Relaxed structures: Hf3Zr4C2N5

The amount of O in Hf3Zr4C2N5 was varied, by putting it in place of one N atom (next to 1 Hf and 5 Zr) in cells of 28 and 14 atoms. In each cell the atoms and the lattice relaxed.

Hf3Zr4C2N5 (I4mm), relaxed in SCAN (VASP):
{"group": "I4mm", "cell": {"a": 3.236, "c": 32.135}, "sites": [["C", "2a", 0, 0, 0.1429], ["C", "2a", 0, 0, 0.5687], ["Hf", "2a", 0, 0, 0.0712], ["Hf", "2a", 0, 0, 0.358], ["Hf", "2a", 0, 0, 0.5005], ["N", "2a", 0, 0, 0.2873], ["N", "2a", 0, 0, 0.429], ["N", "2a", 0, 0, 0.7161], ["N", "2a", 0, 0, 0.8572], ["N", "2a", 0, 0, 0.9989], ["Zr", "2a", 0, 0, 0.2136], ["Zr", "2a", 0, 0, 0.642], ["Zr", "2a", 0, 0, 0.7873], ["Zr", "2a", 0, 0, 0.9273]]}

O substituting for N (next to 1 Hf and 5 Zr) in Hf3Zr4C2N5 (I4mm), 10% O, relaxed in PBEsol (VASP):
28
Lattice="3.2204 3.2204 0 -3.2251 3.2251 0 1.6102 1.6102 15.9964" pbc="T T T"
Hf 1.61 1.61 -0.001
C 1.61 1.61 2.211
C 1.608 4.833 2.211
Hf -0.002 3.223 2.277
Hf 3.22 3.22 2.274
Zr 1.61 1.61 4.56
C -0.002 3.223 4.576
C 3.22 3.22 4.572
Zr 1.608 4.833 4.56
Zr -0.002 3.223 6.801
N 1.61 1.61 6.893
Zr 3.22 3.22 6.865
N 1.608 4.833 6.892
Zr 1.61 1.61 9.172
O -0.002 3.223 9.21
N 3.22 3.22 9.187
Zr 1.608 4.833 9.171
N 1.61 1.61 11.426
Hf 3.22 3.22 11.432
N 1.608 4.833 11.427
Hf -0.002 3.223 11.509
Zr 1.61 1.61 13.683
N -0.002 3.223 13.722
N 3.22 3.22 13.713
Zr 1.608 4.833 13.682
N 1.61 1.61 15.969
Hf -0.002 3.223 15.988
N 1.608 4.833 15.966

O substituting for N (next to 1 Hf and 5 Zr) in Hf3Zr4C2N5 (I4mm), 20% O, relaxed in PBEsol (VASP):
14
Lattice="-3.2225 0 0 0 -3.2225 0 -1.6112 1.6112 15.9933" pbc="T T T"
C -1.611 -1.611 2.21
Hf -3.222 0 2.279
Zr -1.611 -1.611 4.56
C -3.222 0 4.571
Zr -3.222 0 6.812
N -1.611 -1.611 6.886
Zr -1.611 -1.611 9.17
O -3.222 0 9.201
N -1.611 -1.611 11.422
Hf -3.222 0 11.487
Zr -1.611 -1.611 13.675
N -3.222 0 13.715
N -1.611 -1.611 15.966
Hf -3.222 0 15.991

O substituting for N (next to 1 Hf and 5 Zr) in Hf3Zr4C2N5 (I4mm), 20% O, relaxed in SCAN (VASP):
14
Lattice="-3.2367 0 0 0 -3.2367 0 -1.6183 1.6183 16.0633" pbc="T T T"
Hf -1.618 -1.618 0.018
C -1.618 -1.618 2.205
Hf -3.237 0 2.295
Zr -1.618 -1.618 4.562
C -3.237 0 4.576
Zr -3.237 0 6.811
N -1.618 -1.618 6.951
Zr -1.618 -1.618 9.249
O -3.237 0 9.219
N -1.618 -1.618 11.479
Hf -3.237 0 11.545
Zr -1.618 -1.618 13.718
N -3.237 0 13.79
N -1.618 -1.618 16.026
